Relaxed structures: LiAlSe2

In LiAlSe2, a fraction x of the Li atoms was replaced by Na. Every composition used one cell of 8 atoms with 2 of these sites, and the atoms and the lattice relaxed.

LiAlSe2 (I-42d), relaxed in rSCAN (GPAW):
{"group": "I-42d", "cell": {"a": 5.875, "c": 10.755}, "sites": [["Al", "4b", 0, 0, 0.5], ["Li", "4a", 0, 0, 0], ["Se", "8d", 0.2261, 0.25, 0.625]]}

NaLiAl2Se4 (I-4), relaxed in rSCAN (GPAW):
{"group": "I-4", "cell": {"a": 6.256, "c": 10.2}, "sites": [["Al", "2b", 0, 0, 0.5], ["Al", "2d", 0, 0.5, 0.75], ["Li", "2a", 0, 0, 0], ["Na", "2c", 0, 0.5, 0.25], ["Se", "8g", 0.2046, 0.2615, 0.6176]]}
